Hexagonal ZnPd2In from first principles

ZnPd2In was derived from ZrPd2In (Fm-3m) by replacing Zr by Zn, then relaxing it anew from a structure of space group P63/mmc.

Method
VASP relaxed the cell in PBEsol, with PBE PAW potentials (Zn, Pd, In_d), a 450 eV cutoff, Gaussian smearing of 0.1 eV. A copy was also relaxed with the machine-learned potential PET-OMat-S, LDA (GPAW) and GAM (VASP).

Computing times, on virtual CPUs of a shared Intel Xeon server
Method | k-points | One run
PBEsol (VASP) | 10×10×5 | not given
LDA (GPAW) | 10×10×5 | 8.6 min on 2 CPUs
GAM (VASP) | 10×10×5 | not given
RPA@r2SCAN (VASP) | n/a | not given
PET-OMat-S | n/a | under 1 s on 1 CPU
One run is the wall time to compute the 8-atom cell from scratch, at fixed geometry with those k-points, plus any analysis of its bands, orbitals and charges, which differs between methods. The RPA's time for a cell covers about twenty starts of its program, on the primitive cell and several k-meshes, which count as one run.

A machine-learned potential finds that this structure, once disturbed, distorts and gains at least 69 meV per atom. GAM is a nonseparable gradient functional of the Minnesota family, made for molecules, including those with transition metals. The density of states is a broadened average over interpolated bands, and can be 20% or more from the value at the Fermi level itself.

Structure
Hexagonal, P63/mmc (No. 194), with a = 4.490 Å, c = 7.799 Å
Zn 2c (1/3, 2/3, 1/4)
Pd 4f (2/3, 1/3, 0.079)
In 2a (0, 0, 0)

Properties
Method | Formation energy (eV/atom) | Volume per atom (Å³) | Density of states at E_F (states/eV per atom) | Highest phonon at Γ (cm⁻¹)
PBEsol | −0.363 | 17.02 | 0.37 | 204
PET-OMat-S | −0.372 | 17.98 | n/a | 190
LDA | −0.367 | 16.43 | 0.36 | n/a
GAM | −0.313 | 18.60 | 0.38 | 189

It has no band gap in PBEsol. With 13×13×6 k-points in place of 10×10×5, PBEsol gives a density of states at E_F of 0.40 states/eV per atom.

Stability
At 0 K, PBEsol finds almost no stiffness against one strain. In PBEsol another structure, of space group P4/mmm, lies 162 meV/atom lower. The RPA's numerical error is about 5 meV per atom in a crystal with a clear gap and 15 in one without, or at times three times that, so it doesn't resolve smaller differences. In RPA@r2SCAN (VASP), at the PBEsol geometry and so with some strain energy, this crystal's formation energy from the elements is −0.434 eV/atom, and another structure, of space group Fm-3m, lies 177 meV/atom lower.